Crystal record: SrMg2Al (P4/mmm)

This crystal was built from SrMg2Tl (P4/mmm; itself made from MgTl by substitution) by replacing Tl by Al.

The geometry is from PBEsol (VASP, 450 eV cutoff) under symmetry constraints. Values from the machine-learned potential PET-MAD-S 1.6 follow a separate relaxation.

Computing times, on virtual CPUs of a shared Intel Xeon server
Method | k-points | One run
PBEsol (VASP) | 10×10×5 | 26 s on 1 CPU
PET-MAD-S 1.6 | n/a | under 1 s on 1 CPU
One run is the wall time to compute the 4-atom cell from scratch, at fixed geometry with those k-points, plus any analysis of its bands, orbitals and charges, which differs between methods.

A machine-learned potential finds that this structure, once disturbed, distorts and gains at least 17 meV per atom. The Fermi velocity is from interpolated bands, which at times puts it 10 to 20% too low. The density of states is a broadened average over interpolated bands, and can be 20% or more from the value at the Fermi level itself.

The crystal is tetragonal (P4/mmm). Its primitive cell in POSCAR format:
SrMg2Al
1.0
3.5971 0 0
0 3.5971 0
0 0 8.1674
Mg Sr Al
2 1 1
Direct
0 0 0.6924
0 0 0.3076
0.5 0.5 0
0.5 0.5 0.5

At 0 K, PBEsol finds no imaginary vibration at the zone centre, though PET-MAD-S 1.6 finds it unstable, with imaginary vibration in a supercell of 16 atoms (down to 80i cm⁻¹). In PBEsol it is unstable against its elements.

Property | PBEsol | PET-MAD-S 1.6
Formation energy (eV/atom) | 0.034 | 0.031
Volume per atom (Å³) | 26.42 | 26.58
Bulk modulus (GPa) | n/a | 32
Density of states at E_F (states/eV per atom) | 0.64 | n/a
Highest phonon at Γ (cm⁻¹) | 223 | 234
Mean Fermi velocity (10⁵ m/s) | 5.0 | n/a

It has no band gap in PBEsol. With 13×13×7 k-points in place of 10×10×5, PBEsol gives a mean Fermi velocity of 5.4 × 10⁵ m/s.